Relaxed structures: HfO2

In HfO2, every Hf atom was replaced by Ti, Ge, Zr or W. Each began in the structure of HfO2, and the atoms and the lattice relaxed within its symmetry.

TiO2 (P42/mnm), held on the lattice of HfO2, relaxed in PBE (Quantum ESPRESSO):
{"group": "P4_2/mnm", "cell": {"a": 4.868, "c": 3.231}, "sites": [["O", "4f", 0.1871, 0.8129, 0.5], ["Ti", "2a", 0, 0, 0]]}
